Relaxed structures: Zr2NbCN2

In Zr2NbCN2, every Zr atom was replaced by Ti or Mo. Each began in the structure of Zr2NbCN2, and the atoms and the lattice relaxed within its symmetry.

Ti2NbCN2 (I4mm), relaxed in PBE (CP2K):
{"group": "I4mm", "cell": {"a": 3.062, "c": 13.088}, "sites": [["C", "2a", 0, 0, 0.6643], ["N", "2a", 0, 0, 0.0008], ["N", "2a", 0, 0, 0.3349], ["Nb", "2a", 0, 0, 0.8272], ["Ti", "2a", 0, 0, 0.165], ["Ti", "2a", 0, 0, 0.5078]]}

Mo2NbCN2 (I4mm), relaxed in PBEsol (our DFT code):
{"group": "I4mm", "cell": {"a": 3.005, "c": 14.074}, "sites": [["C", "2a", 0, 0, 0.6666], ["Mo", "2a", 0, 0, 0.1764], ["Mo", "2a", 0, 0, 0.5264], ["N", "2a", 0, 0, 0.3272], ["N", "2a", 0, 0, 0.9791], ["Nb", "2a", 0, 0, 0.8243]]}

Mo2NbCN2 (I4mm), relaxed in PBE (CP2K):
{"group": "I4mm", "cell": {"a": 3.028, "c": 14.286}, "sites": [["C", "2a", 0, 0, 0.6664], ["Mo", "2a", 0, 0, 0.1771], ["Mo", "2a", 0, 0, 0.5275], ["N", "2a", 0, 0, 0.3269], ["N", "2a", 0, 0, 0.9782], ["Nb", "2a", 0, 0, 0.8239]]}

Ti2NbCN2 (I4mm), held on the lattice of Zr2NbCN2, relaxed in r2SCAN (our DFT code):
{"group": "I4mm", "cell": {"a": 3.228, "c": 13.72}, "sites": [["C", "2a", 0, 0, 0.6654], ["N", "2a", 0, 0, 0.0037], ["N", "2a", 0, 0, 0.3306], ["Nb", "2a", 0, 0, 0.8214], ["Ti", "2a", 0, 0, 0.1648], ["Ti", "2a", 0, 0, 0.514]]}

Ti2NbCN2 (I4mm), held on the lattice of Zr2NbCN2, relaxed in PBEsol (our DFT code):
{"group": "I4mm", "cell": {"a": 3.203, "c": 13.605}, "sites": [["C", "2a", 0, 0, 0.6653], ["N", "2a", 0, 0, 0.0028], ["N", "2a", 0, 0, 0.3315], ["Nb", "2a", 0, 0, 0.8235], ["Ti", "2a", 0, 0, 0.1649], ["Ti", "2a", 0, 0, 0.5119]]}

Ti2NbCN2 (I4mm), held on the lattice of Zr2NbCN2, relaxed in PBE (CP2K):
{"group": "I4mm", "cell": {"a": 3.23, "c": 13.727}, "sites": [["C", "2a", 0, 0, 0.6655], ["N", "2a", 0, 0, 0.0037], ["N", "2a", 0, 0, 0.3305], ["Nb", "2a", 0, 0, 0.8216], ["Ti", "2a", 0, 0, 0.1648], ["Ti", "2a", 0, 0, 0.5138]]}
